Crystal record: Sr2YScNi4Zn2 (C222)

Sr2YScNi4Zn2 was derived from SrScPt2Zn (I-4m2) by replacing 50% of the Sc by Y in an ordered pattern, then replacing Pt by Ni.

We optimised the atoms and lattice with plane-wave r2SCAN in our DFT code, keeping the symmetry. For comparison we relaxed it with the hybrid HSE06 (our DFT code), PBEsol (our DFT code) and the machine-learned potential PET-OMat-S.

Computing times, on virtual CPUs of a shared AMD EPYC server
Method | k-points | One run
r2SCAN (our DFT code) | 5×5×5 | 79 s on 1 CPU
PBEsol (our DFT code) | 5×5×5 | 43 s on 1 CPU
r2SCAN+rVV10 (our DFT code) | 5×5×5 | 56 s on 1 CPU
OFR2 (VASP) | 5×5×5 | not given
HSE06 (our DFT code) | 5×5×5 | 98 s on 4 CPUs
PET-OMat-S | n/a | 1.1 s on 1 CPU
PBEsol+DMFT (w2dynamics) | 6×6×6 | not given
One run is the wall time to compute the 10-atom cell from scratch, at fixed geometry with those k-points, plus any analysis of its bands, orbitals and charges, which differs between methods. DMFT's k-points and times are for primitive cells, which can have fewer atoms, and one run covers its bands and all the iterations of its loop.

The properties listed below are for a state with no moment on Ni. HSE06 tends to make a metal's bands too wide and its moments too large, so a GGA is often nearer to measurement. The density of states is a broadened average over interpolated bands, and can be 20% or more from the value at the Fermi level itself.

The crystal is orthorhombic, C222 (No. 21), with a = 5.938 Å, b = 11.242 Å, c = 5.932 Å. Its sites are Y 2a (0, 0, 0); Sc 2c (0, 1/2, 1/2); Zn 2b (0, 1/2, 0), 2d (0, 0, 1/2); Sr 4k (1/4, 1/4, 0.748); Ni 8l (0.257, 0.1449, 0.258).

At 0 K, r2SCAN finds no imaginary vibration at the zone centre.

Property | r2SCAN | HSE06 | PBEsol | PET-OMat-S
Formation energy (eV/atom) | −0.164 | −0.169 | −0.182 | −0.216
Volume per atom (Å³) | 19.80 | 20.19 | 19.21 | 20.13
Bulk modulus (GPa) | n/a | 64 | 72 | 63
Density of states at E_F (states/eV per atom) | 0.64 | 0.50 | 0.64 | n/a
Shear modulus (GPa) | n/a | 23 | 26 | 24
Debye temperature from elasticity (K) | n/a | 248 | 265 | 255
Highest phonon at Γ (cm⁻¹) | 216 | 212 | 220 | 213

It has no band gap in r2SCAN. It has none in HSE06 either. Dynamical mean-field theory (PBEsol+DMFT in w2dynamics; U = 8.5 eV and J = 0.93 eV on Ni d) describes the paramagnet at 600 K. Such results depend on U and J. The paramagnet is a Fermi liquid. It has a mass enhancement of 1.1 and no large unscreened d moment.